Relaxed structures: TiAl3

In TiAl3, every Ti atom was replaced by V or Cu. Each began in the structure of TiAl3, and the atoms and the lattice relaxed within its symmetry.

CuAl3 (I4/mmm), relaxed in PBEsol (Quantum ESPRESSO):
{"group": "I4/mmm", "cell": {"a": 3.884, "c": 7.809}, "sites": [["Al", "2b", 0, 0, 0.5], ["Al", "4d", 0, 0.5, 0.25], ["Cu", "2a", 0, 0, 0]]}

CuAl3 (I4/mmm), held on the lattice of TiAl3, relaxed in PBEsol (Quantum ESPRESSO):
{"group": "I4/mmm", "cell": {"a": 3.815, "c": 8.543}, "sites": [["Al", "2b", 0, 0, 0.5], ["Al", "4d", 0, 0.5, 0.25], ["Cu", "2a", 0, 0, 0]]}

CuAl3 (I4/mmm), held on the lattice of TiAl3, relaxed in PBE (GPAW):
{"group": "I4/mmm", "cell": {"a": 3.848, "c": 8.617}, "sites": [["Al", "2b", 0, 0, 0.5], ["Al", "4d", 0, 0.5, 0.25], ["Cu", "2a", 0, 0, 0]]}

CuAl3 (I4/mmm), held on the lattice of TiAl3, relaxed in LDA (CP2K):
{"group": "I4/mmm", "cell": {"a": 3.769, "c": 8.449}, "sites": [["Al", "2b", 0, 0, 0.5], ["Al", "4d", 0, 0.5, 0.25], ["Cu", "2a", 0, 0, 0]]}
